Relaxed structures: Ti3Cu

One point defect at a time was put into Ti3Cu: Ti vacancy (next to 12 Ti); Ti vacancy (next to 4 Cu and 8 Ti); Cu-on-Ti antisite (next to 4 Cu and 8 Ti). The perfect cell has 32 atoms. Its lattice was held, and the atoms relaxed.

A neutral Ti vacancy (next to 12 Ti) in Ti3Cu (P4/mmm), 32-atom cell, relaxed in r2SCAN:
{"group": "I4/mmm", "cell": {"a": 8.165, "c": 15.06}, "sites": [["Cu", "4d", 0, 0.5, 0.25], ["Cu", "4e", 0, 0, 0.2493], ["Cu", "8f", 0.25, 0.25, 0.25], ["Ti", "2b", 0, 0, 0.5], ["Ti", "4c", 0, 0.5, 0], ["Ti", "8h", 0.2478, 0.2478, 0.5], ["Ti", "16n", 0, 0.2495, 0.1331], ["Ti", "16n", 0, 0.2522, 0.3671]]}

A neutral Ti vacancy (next to 12 Ti) in Ti3Cu (P4/mmm), 32-atom cell, relaxed in PBEsol:
{"group": "I4/mmm", "cell": {"a": 8.074, "c": 14.951}, "sites": [["Cu", "4d", 0, 0.5, 0.25], ["Cu", "4e", 0, 0, 0.2497], ["Cu", "8f", 0.25, 0.25, 0.25], ["Ti", "2b", 0, 0, 0.5], ["Ti", "4c", 0, 0.5, 0], ["Ti", "8h", 0.2489, 0.2489, 0.5], ["Ti", "16n", 0, 0.2485, 0.1314], ["Ti", "16n", 0, 0.2526, 0.3674]]}

A neutral Ti vacancy (next to 12 Ti) in Ti3Cu (P4/mmm), 32-atom cell, relaxed in r2SCAN+rVV10:
{"group": "I4/mmm", "cell": {"a": 8.138, "c": 15.018}, "sites": [["Cu", "4d", 0, 0.5, 0.25], ["Cu", "4e", 0, 0, 0.2496], ["Cu", "8f", 0.25, 0.25, 0.25], ["Ti", "2b", 0, 0, 0.5], ["Ti", "4c", 0, 0.5, 0], ["Ti", "8h", 0.248, 0.248, 0.5], ["Ti", "16n", 0, 0.2491, 0.133], ["Ti", "16n", 0, 0.2524, 0.367]]}

A neutral Ti vacancy (next to 4 Cu and 8 Ti) in Ti3Cu (P4/mmm), 32-atom cell, relaxed in r2SCAN:
{"group": "I4mm", "cell": {"a": 8.165, "c": 15.06}, "sites": [["Cu", "8d", 0, 0.2426, 0.2498], ["Cu", "8d", 0, 0.2463, 0.7485], ["Ti", "2a", 0, 0, 0.371], ["Ti", "2a", 0, 0, 0.6324], ["Ti", "2a", 0, 0, 0.8638], ["Ti", "4b", 0, 0.5, 0.1345], ["Ti", "4b", 0, 0.5, 0.3643], ["Ti", "8c", 0.246, 0.246, 0.1355], ["Ti", "8c", 0.2489, 0.2489, 0.3682], ["Ti", "8d", 0, 0.2513, 0.5036], ["Ti", "8d", 0, 0.2579, 0.995]]}

A neutral Ti vacancy (next to 4 Cu and 8 Ti) in Ti3Cu (P4/mmm), 32-atom cell, relaxed in PBEsol:
{"group": "I4mm", "cell": {"a": 8.074, "c": 14.951}, "sites": [["Cu", "8d", 0, 0.2412, 0.2495], ["Cu", "8d", 0, 0.2469, 0.7483], ["Ti", "2a", 0, 0, 0.372], ["Ti", "2a", 0, 0, 0.632], ["Ti", "2a", 0, 0, 0.8649], ["Ti", "4b", 0, 0.5, 0.1341], ["Ti", "4b", 0, 0.5, 0.3651], ["Ti", "8c", 0.2455, 0.2455, 0.1342], ["Ti", "8c", 0.249, 0.249, 0.3685], ["Ti", "8d", 0, 0.2517, 0.5034], ["Ti", "8d", 0, 0.255, 0.9961]]}

A neutral Ti vacancy (next to 4 Cu and 8 Ti) in Ti3Cu (P4/mmm), 32-atom cell, relaxed in r2SCAN+rVV10:
{"group": "I4mm", "cell": {"a": 8.138, "c": 15.018}, "sites": [["Cu", "8d", 0, 0.2423, 0.2498], ["Cu", "8d", 0, 0.2464, 0.7485], ["Ti", "2a", 0, 0, 0.371], ["Ti", "2a", 0, 0, 0.6326], ["Ti", "2a", 0, 0, 0.8636], ["Ti", "4b", 0, 0.5, 0.1346], ["Ti", "4b", 0, 0.5, 0.3642], ["Ti", "8c", 0.2457, 0.2457, 0.1356], ["Ti", "8c", 0.2489, 0.2489, 0.3681], ["Ti", "8d", 0, 0.2514, 0.5037], ["Ti", "8d", 0, 0.2576, 0.9951]]}

A neutral Cu-on-Ti antisite (next to 4 Cu and 8 Ti) in Ti3Cu (P4/mmm), 32-atom cell, relaxed in r2SCAN:
{"group": "I4mm", "cell": {"a": 8.165, "c": 15.06}, "sites": [["Cu", "2a", 0, 0, 0.1298], ["Cu", "8d", 0, 0.2395, 0.2481], ["Cu", "8d", 0, 0.2484, 0.7482], ["Ti", "2a", 0, 0, 0.3698], ["Ti", "2a", 0, 0, 0.6318], ["Ti", "2a", 0, 0, 0.8629], ["Ti", "4b", 0, 0.5, 0.1353], ["Ti", "4b", 0, 0.5, 0.3649], ["Ti", "8c", 0.2471, 0.2471, 0.1354], ["Ti", "8c", 0.25, 0.25, 0.3685], ["Ti", "8d", 0, 0.2513, 0.5031], ["Ti", "8d", 0, 0.2544, 0.9981]]}

A neutral Cu-on-Ti antisite (next to 4 Cu and 8 Ti) in Ti3Cu (P4/mmm), 32-atom cell, relaxed in PBEsol:
{"group": "I4mm", "cell": {"a": 8.074, "c": 14.951}, "sites": [["Cu", "2a", 0, 0, 0.131], ["Cu", "8d", 0, 0.2408, 0.2484], ["Cu", "8d", 0, 0.249, 0.7482], ["Ti", "2a", 0, 0, 0.3704], ["Ti", "2a", 0, 0, 0.6308], ["Ti", "2a", 0, 0, 0.864], ["Ti", "4b", 0, 0.5, 0.134], ["Ti", "4b", 0, 0.5, 0.3658], ["Ti", "8c", 0.2471, 0.2471, 0.1343], ["Ti", "8c", 0.25, 0.25, 0.369], ["Ti", "8d", 0, 0.2515, 0.5025], ["Ti", "8d", 0, 0.2526, 0.9987]]}

A neutral Cu-on-Ti antisite (next to 4 Cu and 8 Ti) in Ti3Cu (P4/mmm), 32-atom cell, relaxed in r2SCAN+rVV10:
{"group": "I4mm", "cell": {"a": 8.138, "c": 15.018}, "sites": [["Cu", "2a", 0, 0, 0.1299], ["Cu", "8d", 0, 0.2394, 0.248], ["Cu", "8d", 0, 0.2484, 0.7482], ["Ti", "2a", 0, 0, 0.3697], ["Ti", "2a", 0, 0, 0.6319], ["Ti", "2a", 0, 0, 0.863], ["Ti", "4b", 0, 0.5, 0.1354], ["Ti", "4b", 0, 0.5, 0.3647], ["Ti", "8c", 0.2471, 0.2471, 0.1355], ["Ti", "8c", 0.25, 0.25, 0.3683], ["Ti", "8d", 0, 0.2512, 0.503], ["Ti", "8d", 0, 0.2544, 0.9982]]}
